Relaxed structures: BaMnO3

In BaMnO3, a fraction x of the Ba atoms was replaced by Sr. Every composition used one cell of 10 atoms with 2 of these sites, and the atoms and the lattice relaxed.

BaSrMn2O6 (P-6m2), spin-polarized, not the ground state, unstable to distortion according to a learned potential, relaxed in PBEsol (Quantum ESPRESSO):
{"group": "P-6m2", "cell": {"a": 5.54, "c": 4.836}, "sites": [["Ba", "1d", "1/3", "2/3", 0.5], ["Mn", "2g", 0, 0, 0.2502], ["O", "3j", 0.152, 0.3039, 0], ["O", "3k", 0.305, 0.1525, 0.5], ["Sr", "1e", "2/3", "1/3", 0]]}

SrMnO3 (P63/mmc), spin-polarized, not the ground state, unstable to distortion according to a learned potential, relaxed in PBEsol (Quantum ESPRESSO):
{"group": "P6_3/mmc", "cell": {"a": 5.395, "c": 4.817}, "sites": [["Mn", "2a", 0, 0, 0], ["O", "6h", 0.1561, 0.3122, 0.25], ["Sr", "2d", "1/3", "2/3", 0.75]]}
